Relaxed structures: GeSi7

One point defect at a time was put into strained GeSi7: Ge-on-Si antisite (site 2 of 4); Ge interstitial; O interstitial. The perfect cell has 32 atoms. Its lattice was held, and the atoms relaxed.

GeSi7 (P-4m2), under -3% of biaxial strain in the (001) plane, relaxed in PBE (VASP):
{"group": "P-4m2", "cell": {"a": 3.78, "c": 11.219}, "sites": [["Ge", "1a", 0, 0, 0], ["Si", "1d", 0, 0, 0.5], ["Si", "2f", 0.5, 0.5, 0.2522], ["Si", "2g", 0, 0.5, 0.129], ["Si", "2g", 0, 0.5, 0.6238]]}

A neutral Ge-on-Si antisite (site 2 of 4) in GeSi7 (P-4m2), under -3% of biaxial strain in the (001) plane, 32-atom cell, relaxed in PBE (VASP):
32
Lattice="0 -7.5593 0 7.5593 0 0 -3.7796 -3.7796 11.2186" pbc="T T T"
Ge 0.004 -7.559 0.006
Ge 3.776 -7.559 0.006
Si 0.007 -5.663 1.441
Si 3.773 -5.663 1.441
Si 0.007 -1.897 1.441
Si 3.773 -1.897 1.441
Si 1.89 -5.669 2.832
Si 5.669 -5.641 2.805
Si 1.89 -1.891 2.832
Si 5.669 -1.919 2.805
Si 1.89 -7.559 4.223
Ge 5.669 -7.559 4.219
Si 1.89 -3.78 4.22
Si 5.669 -3.78 4.219
Si 0.027 -7.559 5.634
Si 3.752 -7.559 5.634
Si 0.001 -3.78 5.607
Si 3.778 -3.78 5.607
Si 0.006 -9.456 7.005
Si 3.773 -9.456 7.005
Si 0.006 -5.662 7.005
Si 3.773 -5.662 7.005
Si -1.89 -9.454 8.384
Si 1.89 -9.457 8.4
Si -1.89 -5.665 8.384
Si 1.89 -5.662 8.4
Si -1.89 -7.559 9.755
Si 1.89 -7.559 9.772
Si -1.89 -3.78 9.773
Si 1.89 -3.78 9.787
Ge -3.771 -7.559 11.207
Ge -0.008 -7.559 11.207

A neutral Ge interstitial in GeSi7 (P-4m2), under -3% of biaxial strain in the (001) plane, 32-atom cell, relaxed in PBE (VASP):
33
Lattice="0 -7.5593 0 7.5593 0 0 -3.7796 -3.7796 11.2186" pbc="T T T"
Ge 3.73 -3.806 0
Ge 7.46 -3.819 0.093
Ge 7.227 -0.083 0.11
Ge 3.85 -7.624 0.235
Si 3.685 -5.624 1.532
Si 3.708 -2.021 1.542
Si -0.09 -1.941 1.534
Si -0.238 -5.714 1.556
Si 1.743 -5.684 2.829
Si 1.813 -1.948 2.877
Si 5.592 -1.94 2.911
Si 5.516 -5.624 2.994
Si 1.882 -7.584 4.182
Si 5.585 -7.588 4.245
Si 1.779 -3.827 4.267
Si 5.582 -3.761 4.367
Si -0.017 -7.647 5.503
Si 3.718 -7.58 5.638
Si -0.068 -3.851 5.704
Si 3.66 -3.789 5.663
Si -0.056 -5.84 6.941
Si -0.018 -9.456 6.993
Si 3.676 -9.462 7.031
Si 3.71 -5.686 7.013
Si -1.947 -9.35 8.329
Si -1.936 -5.764 8.33
Si 1.824 -9.424 8.431
Si 1.81 -5.755 8.355
Si -0.817 -3.853 8.978
Si 1.679 -3.834 9.661
Si 1.849 -7.561 9.816
Si -1.986 -7.55 9.851
Ge -2.092 -10.214 10.765

A neutral O interstitial in GeSi7 (P-4m2), under -3% of biaxial strain in the (001) plane, 32-atom cell, relaxed in PBE (VASP):
33
Lattice="0 -7.5593 0 7.5593 0 0 -3.7796 -3.7796 11.2186" pbc="T T T"
Si 0.416 -5.655 1.27
Si 3.971 -5.655 1.339
Si -0.029 -1.875 1.44
Si 3.744 -1.875 1.453
O -0.531 -5.655 2.617
Si 2.169 -5.655 2.788
Si 1.857 -1.875 2.818
Si 5.627 -1.875 2.825
Si 5.452 -5.655 3.083
Si 1.856 -7.534 4.178
Si 1.856 -3.776 4.178
Si 5.516 -7.622 4.313
Si 5.516 -3.688 4.313
Si -0.051 -7.534 5.556
Si -0.051 -3.776 5.556
Si 3.655 -7.6 5.682
Si 3.655 -3.71 5.682
Si -0.023 -9.435 6.944
Si 0.004 -5.655 6.947
Si 3.761 -5.655 6.98
Si 3.69 -9.435 7.103
Si -1.872 -5.655 8.321
Si -1.898 -9.435 8.368
Si 1.798 -9.435 8.43
Si 1.882 -5.655 8.36
Si -1.866 -7.522 9.717
Si -1.866 -3.789 9.717
Si 1.88 -7.525 9.759
Si 1.88 -3.785 9.759
Ge -3.753 -7.518 11.157
Ge 0.005 -7.506 11.196
Ge -3.753 -3.792 11.157
Ge 0.005 -3.804 11.196
